Computed properties of Ba6MgHg (I4/mmm)

This crystal was modelled from Ba6MgAg (I4/mmm) by replacing Ag by Hg.

Method
We optimised the atoms and lattice with plane-wave r2SCAN in our DFT code, keeping the symmetry. For comparison we relaxed it with the hybrid HSE06 (our DFT code) and PBEsol (our DFT code).

Computing times, on virtual CPUs of a shared AMD EPYC server
Method | k-points | One run
r2SCAN (our DFT code) | 6×6×6 | 2 min on 1 CPU
r2SCAN (VASP) | 6×6×6 | not given
PBEsol (our DFT code) | 6×6×6 | 44 s on 1 CPU
MS-B86bl (VASP) | 6×6×6 | not given
r2SCAN+SOC (our DFT code) | 6×6×6 | 88 s on 2 CPUs
HSE06 (our DFT code) | 5×5×5 | 48 s on 8 CPUs
HSE03 (our DFT code) | 5×5×5 | 44 s on 8 CPUs
One run is the wall time to compute the 8-atom cell from scratch, at fixed geometry with those k-points, plus any analysis of its bands, orbitals and charges, which differs between methods.

HSE06 tends to make a metal's bands too wide and its moments too large, so a GGA is often nearer to measurement. The density of states is a broadened average over interpolated bands, and can be 20% or more from the value at the Fermi level itself.

Structure
The crystal is tetragonal (I4/mmm). Its primitive cell in POSCAR format:
Ba6MgHg
1.0
0 -6.1161 0
-6.1161 0 0
3.0581 -3.0581 -11.253
Mg Hg Ba
1 1 6
Direct
0 0 0
0.5 0.5 0
0.2467 0.7533 0.5066
0.7533 0.2467 0.4934
0.589 0.911 0.822
0.411 0.089 0.178
0.089 0.411 0.822
0.911 0.589 0.178

Properties
Formation energy (eV/atom): r2SCAN gives −0.148, HSE06 gives −0.148, PBEsol gives −0.147
Volume per atom (Å³): r2SCAN gives 52.62, HSE06 gives 53.73, PBEsol gives 47.59
Bulk modulus (GPa): r2SCAN gives 11, HSE06 gives 11, PBEsol gives 13
Density of states at E_F (states/eV per atom): r2SCAN gives 1.25, HSE06 gives 1.09, PBEsol gives 1.40
Shear modulus (GPa): r2SCAN gives 8, HSE06 gives 8, PBEsol gives 9
Debye temperature from elasticity (K): r2SCAN gives 120, HSE06 gives 120, PBEsol gives 127

It has no band gap in r2SCAN. It has none in HSE06 or HSE03 either. Local-orbital vdW-DF-C09 in the program SIESTA disagrees on the volume per atom, giving 41.49 Å³.

Stability
At 0 K, PBEsol finds no imaginary vibration at the zone centre, though local-orbital vdW-DF-C09 in the program SIESTA finds almost no stiffness against one strain.